Relaxed structures: ZrMo2

One point defect at a time was put into ZrMo2: Zr vacancy; Zr-on-Mo antisite. The perfect cell has 24 atoms. Its lattice was held, and the atoms relaxed.

ZrMo2 (Fd-3m), relaxed in r2SCAN (VASP):
{"group": "Fd-3m", "origin": 2, "cell": {"a": 7.597}, "sites": [["Mo", "16c", 0, 0, 0], ["Zr", "8b", 0.125, 0.125, 0.625]]}

ZrMo2 (Fd-3m), relaxed in LAK (VASP):
{"group": "Fd-3m", "origin": 2, "cell": {"a": 7.703}, "sites": [["Mo", "16c", 0, 0, 0], ["Zr", "8b", 0.125, 0.125, 0.625]]}

A neutral Zr vacancy in ZrMo2 (Fd-3m), 24-atom cell, relaxed in r2SCAN (VASP):
{"group": "P-43m", "cell": {"a": 7.597}, "sites": [["Mo", "4e", 0.1254, 0.1254, 0.8746], ["Mo", "12i", 0.1262, 0.3753, 0.6247], ["Zr", "3d", 0, 0, 0.5], ["Zr", "4e", 0.2514, 0.2514, 0.2514]]}

A neutral Zr vacancy in ZrMo2 (Fd-3m), 24-atom cell, relaxed in PBEsol (VASP):
{"group": "P-43m", "cell": {"a": 7.533}, "sites": [["Mo", "4e", 0.1252, 0.1252, 0.8748], ["Mo", "12i", 0.1261, 0.3753, 0.6247], ["Zr", "3d", 0, 0, 0.5], ["Zr", "4e", 0.2521, 0.2521, 0.2521]]}

A neutral Zr-on-Mo antisite in ZrMo2 (Fd-3m), 24-atom cell, relaxed in r2SCAN (VASP):
{"group": "R-3m", "cell": {"a": 10.744, "c": 13.159}, "sites": [["Mo", "9e", 0, 0.5, 0], ["Mo", "18g", 0, 0.2498, 0.5], ["Mo", "18h", 0.084, 0.168, 0.1709], ["Zr", "3a", 0, 0, 0], ["Zr", "6c", 0, 0, 0.3768], ["Zr", "18h", 0.0029, 0.5014, 0.3749]]}

A neutral Zr-on-Mo antisite in ZrMo2 (Fd-3m), 24-atom cell, relaxed in PBEsol (VASP):
{"group": "R-3m", "cell": {"a": 10.654, "c": 13.048}, "sites": [["Mo", "9e", 0, 0.5, 0], ["Mo", "18g", 0, 0.2498, 0.5], ["Mo", "18h", 0.0839, 0.1678, 0.1707], ["Zr", "3a", 0, 0, 0], ["Zr", "6c", 0, 0, 0.3768], ["Zr", "18h", 0.0028, 0.5014, 0.375]]}

A neutral Zr-on-Mo antisite in ZrMo2 (Fd-3m), 24-atom cell, relaxed in LAK (VASP):
{"group": "R-3m", "cell": {"a": 10.893, "c": 13.341}, "sites": [["Mo", "9e", 0, 0.5, 0], ["Mo", "18g", 0, 0.2498, 0.5], ["Mo", "18h", 0.0841, 0.1682, 0.1715], ["Zr", "3a", 0, 0, 0], ["Zr", "6c", 0, 0, 0.377], ["Zr", "18h", 0.0029, 0.5014, 0.3749]]}
